Relaxed structures: AgGaS2

In AgGaS2, every S atom was replaced by Se or Te. Each began in the structure of AgGaS2, and the atoms and the lattice relaxed within its symmetry.

AgGaS2 (I-42d), relaxed in SOGGA (VASP):
{"group": "I-42d", "cell": {"a": 5.628, "c": 10.436}, "sites": [["Ag", "4a", 0, 0, 0], ["Ga", "4b", 0, 0, 0.5], ["S", "8d", 0.2187, 0.75, 0.625]]}

AgGaTe2 (I-42d), relaxed in SOGGA (VASP):
{"group": "I-42d", "cell": {"a": 6.242, "c": 12.079}, "sites": [["Ag", "4a", 0, 0, 0], ["Ga", "4b", 0, 0, 0.5], ["Te", "8d", 0.237, 0.75, 0.625]]}

AgGaSe2 (I-42d), held on the lattice of AgGaS2, relaxed in r2SCAN (VASP):
{"group": "I-42d", "cell": {"a": 5.749, "c": 10.402}, "sites": [["Ag", "4a", 0, 0, 0], ["Ga", "4b", 0, 0, 0.5], ["Se", "8d", 0.223, 0.75, 0.625]]}

AgGaSe2 (I-42d), held on the lattice of AgGaS2, relaxed in PBEsol (Quantum ESPRESSO):
{"group": "I-42d", "cell": {"a": 5.651, "c": 10.495}, "sites": [["Ag", "4a", 0, 0, 0], ["Ga", "4b", 0, 0, 0.5], ["Se", "8d", 0.2275, 0.75, 0.625]]}

AgGaSe2 (I-42d), held on the lattice of AgGaS2, relaxed in SOGGA (VASP):
{"group": "I-42d", "cell": {"a": 5.628, "c": 10.435}, "sites": [["Ag", "4a", 0, 0, 0], ["Ga", "4b", 0, 0, 0.5], ["Se", "8d", 0.2279, 0.75, 0.625]]}

AgGaSe2 (I-42d), held on the lattice of AgGaS2, relaxed in HSE06 (VASP):
{"group": "I-42d", "cell": {"a": 5.764, "c": 10.453}, "sites": [["Ag", "4a", 0, 0, 0], ["Ga", "4b", 0, 0, 0.5], ["Se", "8d", 0.2221, 0.75, 0.625]]}
